Crystal record: Ti3Rh2CoAl3 (P-62m)

Ti3Rh2CoAl3 was modelled from Ti3Ir2NiAl3 (P-62m) by replacing Ni by Co, then replacing Ir by Rh.

Method
The geometry is from r2SCAN (our DFT code, 500 eV cutoff) under symmetry constraints. Values from the hybrid HSE06 (our DFT code) and PBEsol (our DFT code) follow a separate relaxation.

Computing times, on virtual CPUs of a shared AMD EPYC server
Method | k-points | One run
r2SCAN (our DFT code) | 5×5×11 | 87 s on 1 CPU
PBEsol (our DFT code) | 5×5×11 | 59 s on 1 CPU
r2SCAN+rVV10 (our DFT code) | 5×5×11 | 1.9 min on 2 CPUs
mBEEF (VASP) | 5×5×11 | not given
HSE06 (our DFT code) | 5×5×10 | 97 s on 8 CPUs
PBEsol+DMFT (w2dynamics) | 14×6×6 | not given
One run is the wall time to compute the 9-atom cell from scratch, at fixed geometry with those k-points, plus any analysis of its bands, orbitals and charges, which differs between methods. DMFT's k-points and times are for primitive cells, which can have fewer atoms, and one run covers its bands and all the iterations of its loop.

r2SCAN tends to overstate a metal's moments. HSE06 tends to make a metal's bands too wide and its moments too large, so a GGA is often nearer to measurement. The density of states is a broadened average over interpolated bands, and can be 20% or more from the value at the Fermi level itself. Bulk Ti3Rh2CoAl3 was computed with parallel spins. At its relaxed geometry under PBEsol, one antiparallel start ends within 15 meV per magnetic atom, so the true order is left open. That test may not hold for r2SCAN, which finds much larger moments.

Structure
The crystal is hexagonal (P-62m). Its primitive cell in extended XYZ format, in Å:
9
Lattice="-3.551 6.1504 0 -3.551 -6.1504 0 0 0 3.0001" pbc="T T T"
Al -0.951 -1.646 1.5
Al -0.951 1.646 1.5
Al -5.201 0 1.5
Ti -2.182 -3.78 0
Ti -2.182 3.78 0
Ti -2.738 0 0
Co 0 0 0
Rh -3.551 2.05 1.5
Rh -3.551 -2.05 1.5

Stability
At 0 K, r2SCAN finds no imaginary vibration at the zone centre.

Properties
Property | Method and value
Formation energy (eV/atom) | r2SCAN gives −0.723, HSE06 gives −0.787, PBEsol gives −0.694
Spin moment per atom (μB) | r2SCAN gives 0.06, HSE06 gives 0.04, PBEsol gives 0.04
Volume per atom (Å³) | r2SCAN gives 14.56, HSE06 gives 14.50, PBEsol gives 14.31
Bulk modulus (GPa) | PBEsol gives 165
Density of states at E_F (states/eV per atom) | r2SCAN gives 0.50, HSE06 gives 0.38, PBEsol gives 0.63

It has no band gap in r2SCAN. It has none in HSE06 either. Dynamical mean-field theory (PBEsol+DMFT in w2dynamics; U = 7.3 eV and J = 0.88 eV on Co d; U = 4.5 eV and J = 0.67 eV on Rh d; U = 3.7 eV and J = 0.57 eV on Ti d) describes the paramagnet at 600 K. Such results depend on U and J. The paramagnet is a Fermi liquid. It has a mass enhancement of 1.5 and no large unscreened d moment.